Crystal record: TbYCuInC (Pmm2)

TbYCuInC was modelled from Y2FeInC (P4/mmm) by replacing Fe by Cu, then making a 2 + 2 superlattice of Y and Tb (100) planes (on the ordered crystal's own axes).

How was it computed?
Our DFT code relaxed the cell in PBEsol, with our DFT code's soft PAW datasets, plane waves to 420 eV, Gaussian smearing of 0.1 eV. That geometry also served for the hybrid HSE06 (our DFT code). A copy was also relaxed with the machine-learned potential SevenNet-0.

Computing times, on virtual CPUs of a shared AMD EPYC server
Method | k-points | One run
PBEsol (our DFT code) | 8×6×3 | 2.6 min on 4 CPUs
r2SCAN (VASP) | 8×6×3 | not given
HSE06 (our DFT code) | 8×6×3 | 34 min on 12 CPUs
HSE12s (our DFT code) | 8×6×3 | 24 min on 12 CPUs
SevenNet-0 | n/a | under 1 s on 1 CPU
One run is the wall time to compute the 10-atom cell from scratch, at fixed geometry with those k-points, plus any analysis of its bands, orbitals and charges, which differs between methods.

The formation energy's elemental references include diamond-cubic C. PBEsol: Without U the 4f levels lie too near the Fermi level. HSE06: An open 4f shell can settle in one of several states, which need not be the lowest. HSE06 tends to make a metal's bands too wide and its moments too large, so a GGA is often nearer to measurement. Bulk TbYCuInC (2 + 2 superlattice) was computed with parallel spins. At its relaxed geometry under PBEsol, the lower of two antiparallel starts ends within 15 meV per magnetic atom, so the true order is left open.

What does the calculation predict?
Formation energy (eV/atom): PBEsol gives −0.268, SevenNet-0 gives −0.276
Spin moment per atom (μB): PBEsol gives 1.22, HSE06 gives 1.26
Volume per atom (Å³): PBEsol gives 19.00, SevenNet-0 gives 20.42
Bulk modulus (GPa): SevenNet-0 gives 84

It has no band gap in PBEsol, and the states at the Fermi level are mainly Tb f. It has none in HSE06 or HSE12s either.

What is known of its stability?
At 0 K, SevenNet-0 finds it unstable, with imaginary vibration in a supercell of 80 atoms (down to 25i cm⁻¹).

Where are the atoms?
The crystal is orthorhombic (Pmm2). Its primitive cell in POSCAR format:
TbYCuInC
1.0
0 -3.8703 0
-4.9577 0 0
0 0 -9.9046
C Cu Tb Y In
2 2 2 2 2
Direct
0.5 0 0.9957
0.5 0 0.5068
0 0 0.002
0 0 0.4982
0.5 0.5 0.9989
0.5 0 0.7498
0.5 0.5 0.5
0.5 0 0.25
0 0.5 0.7511
0 0.5 0.2475